Relaxed structures: Ge6SSe2Te3

Hydrostatic pressure was applied to Ge6SSe2Te3. The atoms and the lattice relaxed at each pressure.

Ge6SSe2Te3 (C2/m), unstable to distortion according to a learned potential, relaxed in r2SCAN (VASP):
{"group": "C2/m", "cell": {"a": 21.145, "b": 4.08, "c": 7.033, "beta": 109.27}, "sites": [["Ge", "4i", 0.0792, 0, 0.4317], ["Ge", "4i", 0.0829, 0.5, 0.8941], ["Ge", "4i", 0.2476, 0.5, 0.7572], ["S", "2d", 0, 0.5, 0.5], ["Se", "4i", 0.166, 0, 0.8309], ["Te", "2a", 0, 0, 0], ["Te", "4i", 0.1649, 0.5, 0.332]]}

Ge6SSe2Te3 (C2/m), unstable to distortion according to a learned potential, relaxed in PBEsol (VASP):
{"group": "C2/m", "cell": {"a": 20.923, "b": 4.035, "c": 6.96, "beta": 109.28}, "sites": [["Ge", "4i", 0.0782, 0, 0.4329], ["Ge", "4i", 0.0836, 0.5, 0.8949], ["Ge", "4i", 0.2485, 0.5, 0.7595], ["S", "2d", 0, 0.5, 0.5], ["Se", "4i", 0.1664, 0, 0.8322], ["Te", "2a", 0, 0, 0], ["Te", "4i", 0.1644, 0.5, 0.3319]]}

Ge6SSe2Te3 (C2/m), at 0.5 GPa, relaxed in r2SCAN (VASP):
{"group": "C2/m", "cell": {"a": 21.079, "b": 4.069, "c": 7.014, "beta": 109.27}, "sites": [["Ge", "4i", 0.0793, 0, 0.432], ["Ge", "4i", 0.0828, 0.5, 0.8937], ["Ge", "4i", 0.2473, 0.5, 0.7564], ["S", "2d", 0, 0.5, 0.5], ["Se", "4i", 0.166, 0, 0.8306], ["Te", "2a", 0, 0, 0], ["Te", "4i", 0.1649, 0.5, 0.3319]]}

Ge6SSe2Te3 (C2/m), at 0.5 GPa, relaxed in PBEsol (VASP):
{"group": "C2/m", "cell": {"a": 20.868, "b": 4.025, "c": 6.939, "beta": 109.26}, "sites": [["Ge", "4i", 0.0782, 0, 0.433], ["Ge", "4i", 0.0836, 0.5, 0.8948], ["Ge", "4i", 0.2486, 0.5, 0.7596], ["S", "2d", 0, 0.5, 0.5], ["Se", "4i", 0.1665, 0, 0.8323], ["Te", "2a", 0, 0, 0], ["Te", "4i", 0.1644, 0.5, 0.3318]]}

Ge6SSe2Te3 (C2/m), at 1 GPa, relaxed in r2SCAN (VASP):
{"group": "C2/m", "cell": {"a": 21.015, "b": 4.058, "c": 6.992, "beta": 109.26}, "sites": [["Ge", "4i", 0.0789, 0, 0.4317], ["Ge", "4i", 0.0832, 0.5, 0.8947], ["Ge", "4i", 0.2479, 0.5, 0.7579], ["S", "2d", 0, 0.5, 0.5], ["Se", "4i", 0.1661, 0, 0.8314], ["Te", "2a", 0, 0, 0], ["Te", "4i", 0.1648, 0.5, 0.3319]]}

Ge6SSe2Te3 (C2/m), at 1 GPa, relaxed in PBEsol (VASP):
{"group": "C2/m", "cell": {"a": 20.814, "b": 4.015, "c": 6.92, "beta": 109.24}, "sites": [["Ge", "4i", 0.0781, 0, 0.4331], ["Ge", "4i", 0.0836, 0.5, 0.8948], ["Ge", "4i", 0.2486, 0.5, 0.7597], ["S", "2d", 0, 0.5, 0.5], ["Se", "4i", 0.1665, 0, 0.8324], ["Te", "2a", 0, 0, 0], ["Te", "4i", 0.1643, 0.5, 0.3318]]}

Ge6SSe2Te3 (C2/m), at 1.5 GPa, relaxed in r2SCAN (VASP):
{"group": "C2/m", "cell": {"a": 20.959, "b": 4.048, "c": 6.973, "beta": 109.24}, "sites": [["Ge", "4i", 0.0788, 0, 0.4317], ["Ge", "4i", 0.0833, 0.5, 0.8951], ["Ge", "4i", 0.2482, 0.5, 0.7584], ["S", "2d", 0, 0.5, 0.5], ["Se", "4i", 0.1662, 0, 0.8316], ["Te", "2a", 0, 0, 0], ["Te", "4i", 0.1647, 0.5, 0.332]]}

Ge6SSe2Te3 (C2/m), at 1.5 GPa, relaxed in PBEsol (VASP):
{"group": "C2/m", "cell": {"a": 20.761, "b": 4.005, "c": 6.901, "beta": 109.23}, "sites": [["Ge", "4i", 0.0781, 0, 0.4332], ["Ge", "4i", 0.0836, 0.5, 0.8948], ["Ge", "4i", 0.2486, 0.5, 0.7598], ["S", "2d", 0, 0.5, 0.5], ["Se", "4i", 0.1665, 0, 0.8325], ["Te", "2a", 0, 0, 0], ["Te", "4i", 0.1643, 0.5, 0.3318]]}
